V2Zn5Fe (C222)

This crystal was modelled from VAl3 (I4/mmm) by replacing 83.3% of the Al by Zn in an ordered pattern, then replacing Al by Fe.

Method
Our DFT code relaxed the cell in r2SCAN, with our DFT code's soft PAW datasets, plane waves to 500 eV, Gaussian smearing of 0.1 eV. That geometry also served for LDA (VASP).

Computing times, on virtual CPUs of a shared AMD EPYC server
Method | k-points | One run
r2SCAN (our DFT code) | 8×8×7 | 3.7 min on 1 CPU
LDA (VASP) | 8×8×7 | not given
r2SCAN (our DFT code, second run) | 8×8×7 | 2.9 min on 1 CPU
v2-sregTM (VASP) | 8×8×7 | not given
HSE12s (our DFT code) | 7×7×6 | 2.3 min on 8 CPUs
PBEsol+DMFT (w2dynamics) | 8×8×6 | not given
One run is the wall time to compute the 8-atom cell from scratch, at fixed geometry with those k-points, plus any analysis of its bands, orbitals and charges, which differs between methods. DMFT's k-points and times are for primitive cells, which can have fewer atoms, and one run covers its bands and all the iterations of its loop.

The cell's proportions changed by 52% as it relaxed. To within 0.02 Å, the relaxed crystal has the higher symmetry P-4m2. In a test of crystals so near a higher symmetry, about one in twenty had stopped over 1 meV per atom short of its minimum. r2SCAN tends to overstate a metal's moments. The density of states is a broadened average over interpolated bands, and can be 20% or more from the value at the Fermi level itself. Bulk V2Zn5Fe was computed with parallel spins. At its relaxed geometry under PBEsol, the lower of two antiparallel starts ends within 15 meV per magnetic atom, so the true order is left open. That test may not hold for r2SCAN, which finds much larger moments. A review of the runs doubts the spin moment per atom and density of states from HSE12s (our DFT code), as the run may have ended in a false, metastable or unconverged electronic or spin state. A review of the runs doubts the volume per atom, spin moment per atom and density of states from HSE12s (our DFT code), as the cell's symmetry or starting geometry may have kept it from a lower structure.

Properties
Property | Method and value
Formation energy (eV/atom) | r2SCAN gives 0.111
Spin moment per atom (μB) | r2SCAN gives 0.56, LDA gives 0.00
Volume per atom (Å³) | r2SCAN gives 13.42
Density of states at E_F (states/eV per atom) | r2SCAN gives 0.60, LDA gives 0.79

It has no band gap in r2SCAN, and the states at the Fermi level are mainly V d. The machine-learned potential PET-OMat-S has no result, as it relaxes the crystal to another structure. Dynamical mean-field theory (PBEsol+DMFT in w2dynamics; U = 6.6 eV and J = 0.82 eV on Fe d; U = 4.9 eV and J = 0.64 eV on V d) describes the paramagnet at 600 K. Such results depend on U and J. The paramagnet is a metal whose quasiparticles are damped, so its mass enhancement is rough. It has a mass enhancement of 2.4 and unscreened d moments of up to 1.2 μB.

Stability
At 0 K, r2SCAN finds no imaginary vibration at the zone centre. In r2SCAN it is unstable against its elements.

Structure
The crystal is orthorhombic (C222). Its primitive cell in JSON:
{"lattice_angstrom": [[-2.1186, -2.1186, -2.9968], [2.1186, 2.1186, -2.9968], [4.2277, -4.2277, 0.0]], "species": ["Zn", "Zn", "Zn", "Zn", "Zn", "Fe", "V", "V"], "fractional": [[0.0, 0.0, 0.4942], [0.5, 0.5, 0.0058], [0.5, 0.0, 0.75], [0.0, 0.5, 0.25], [0.0, 0.5, 0.75], [0.5, 0.0, 0.25], [0.0, 0.0, 0.0131], [0.5, 0.5, 0.4869]]}